Relaxed structures: BiSb5Te9

Sheets with different numbers of layers were taken from layered BiSb5Te9, stacked as in the bulk. Each sheet stands free in vacuum, and its atoms and in-plane lattice relaxed.

A sheet of BiSb5Te9 (Cm), 1 layer, relaxed in PBE+D3(BJ) (VASP):
15
Lattice="11.2725 0.0032 0 -0.8031 4.1755 0 0 0 20.4308" pbc="T T F"
Te 4.831 0.929 6.501
Te 0.813 2.321 6.499
Te 8.055 3.714 6.472
Sb 2.417 0.465 8.218
Sb 9.657 1.858 8.183
Sb 5.654 3.253 8.201
Te 7.251 1.395 10.178
Te 3.24 2.788 10.176
Te 10.449 4.175 10.16
Sb 4.839 0.931 12.166
Bi 0.809 2.321 12.216
Sb 8.028 3.709 12.169
Te 9.567 1.84 13.922
Te 5.636 3.249 13.876
Te 2.508 0.482 13.968

A sheet of BiSb5Te9 (Cm), 2 layers, relaxed in PBE+D3(BJ) (VASP):
30
Lattice="11.3087 0.0018 0 -0.8062 4.1916 0 0 0 30.4065" pbc="T T F"
Te 8.075 3.727 6.435
Te 4.845 0.932 6.474
Te 0.814 2.33 6.471
Sb 9.678 1.862 8.137
Sb 2.417 0.465 8.182
Sb 5.667 3.263 8.16
Te 7.276 1.399 10.14
Te 3.259 2.8 10.132
Te 10.473 4.188 10.109
Sb 4.853 0.933 12.113
Bi 0.808 2.329 12.141
Sb 8.049 3.722 12.118
Te 5.649 3.26 13.835
Te 2.496 0.48 13.906
Te 9.62 1.85 13.87
Te 0.009 0.002 16.502
Te 7.257 1.396 16.507
Te 3.253 2.799 16.545
Sb 0.814 2.33 18.237
Sb 8.08 3.728 18.212
Sb 4.87 0.937 18.257
Te 2.431 0.468 20.193
Te 9.677 1.861 20.175
Te 5.669 3.264 20.207
Bi 0.008 0.002 22.235
Sb 7.256 1.396 22.191
Sb 3.246 2.798 22.177
Te 4.847 0.932 23.877
Te 7.987 3.71 23.935
Te 0.906 2.348 23.973
